Relaxed structures: MgZn2O3

In MgZn2O3, one Mg atom in 6 was replaced by Al or Ag. All runs used one cell of 36 atoms, in which the atoms and the lattice relaxed.

Al substituting for Mg in MgZn2O3 (P31m), 1 in 6, relaxed in PBEsol (VASP):
{"group": "R3", "cell": {"a": 9.741, "c": 15.581}, "sites": [["Al", "3a", 0, 0, 0.6662], ["Mg", "3a", 0, 0, 0.0006], ["Mg", "3a", 0, 0, 0.3326], ["Mg", "9b", 0.0003, 0.6655, 0.3329], ["O", "3a", 0, 0, 0.127], ["O", "3a", 0, 0, 0.4595], ["O", "3a", 0, 0, 0.7822], ["O", "9b", 0, 0.3336, 0.127], ["O", "9b", 0.0006, 0.6671, 0.1268], ["O", "9b", 0.2034, 0.1033, 0.6308], ["O", "9b", 0.2206, 0.1113, 0.9596], ["O", "9b", 0.2216, 0.7772, 0.9618], ["Zn", "9b", 0.0023, 0.3351, 0.6658], ["Zn", "9b", 0.2213, 0.1103, 0.4991], ["Zn", "9b", 0.2218, 0.778, 0.4998], ["Zn", "9b", 0.2219, 0.1107, 0.1677]]}

Ag substituting for Mg in MgZn2O3 (P31m), 1 in 6, spin-polarized, relaxed in PBEsol (VASP):
{"group": "R3", "cell": {"a": 9.776, "c": 15.703}, "sites": [["Ag", "3a", 0, 0, 0.0074], ["Mg", "3a", 0, 0, 0.3299], ["Mg", "3a", 0, 0, 0.6627], ["Mg", "9b", 0.0001, 0.667, 0.9999], ["O", "3a", 0, 0, 0.1484], ["O", "3a", 0, 0, 0.4585], ["O", "3a", 0, 0, 0.7897], ["O", "9b", 0.0008, 0.334, 0.7922], ["O", "9b", 0.0016, 0.6678, 0.7926], ["O", "9b", 0.2122, 0.4264, 0.6213], ["O", "9b", 0.2202, 0.7761, 0.2928], ["O", "9b", 0.2208, 0.7786, 0.9634], ["Zn", "9b", 0.0023, 0.3336, 0.3321], ["Zn", "9b", 0.2188, 0.4389, 0.8369], ["Zn", "9b", 0.2212, 0.1103, 0.831], ["Zn", "9b", 0.2218, 0.7776, 0.1662]]}
